Computed properties of Au2NbSe (R-3m)

This crystal was modelled from Au2SbSe (R-3m) by replacing Sb by P, then replacing P by Nb.

Our DFT code relaxed the cell in PBEsol, with our DFT code's soft PAW datasets, plane waves to 420 eV, Gaussian smearing of 0.1 eV. A copy was also relaxed with the hybrid HSE06 (our DFT code) and r2SCAN (VASP).

Computing times, on virtual CPUs of a shared AMD EPYC server
Method | k-points | One run
PBEsol (our DFT code) | 10×10×10 | 26 s on 1 CPU
r2SCAN (VASP) | 10×10×10 | not given
HISS (our DFT code) | 8×8×8 | 40 s on 4 CPUs
HSE06 (our DFT code) | 8×8×8 | 34 s on 4 CPUs
One run is the wall time to compute the 4-atom cell from scratch, at fixed geometry with those k-points, plus any analysis of its bands, orbitals and charges, which differs between methods.

A machine-learned potential finds that this structure, once disturbed, distorts and gains at least 401 meV per atom. HSE06 tends to make a metal's bands too wide and its moments too large, so a GGA is often nearer to measurement. The density of states is a broadened average over interpolated bands, and can be 20% or more from the value at the Fermi level itself.

Method | Formation energy (eV/atom) | Volume per atom (Å³) | Bulk modulus (GPa) | Density of states at E_F (states/eV per atom)
PBEsol | 0.278 | 20.11 | 124 | 0.65
HSE06 | 0.355 | 20.42 | n/a | 0.43
r2SCAN | 0.223 | 20.70 | n/a | 0.60

It has no band gap in PBEsol. It has none in HISS or HSE06 either. Local-orbital PBEsol in the program SIESTA has no result, as its cell changes shape by over a third as it relaxes. The machine-learned potential PET-OMAD-S has no result, as its cell changes shape by over a third as it relaxes.

At 0 K, PBEsol finds no imaginary vibration at the zone centre, though HSE06 finds it unstable, with imaginary vibration at the zone centre (down to 40i cm⁻¹). In PBEsol it is unstable against its elements.

The crystal is trigonal (R-3m). Its primitive cell in JSON:
{"lattice_angstrom": [[-3.7869, 0.0, 0.0], [1.8935, -3.2796, 0.0], [1.8935, 1.0932, 6.4769]], "species": ["Se", "Nb", "Au", "Au"], "fractional": [[0.0, 0.5, 0.5], [0.0, 0.0, 0.0], [0.5084, 0.2542, 0.7626], [0.4916, 0.7458, 0.2374]]}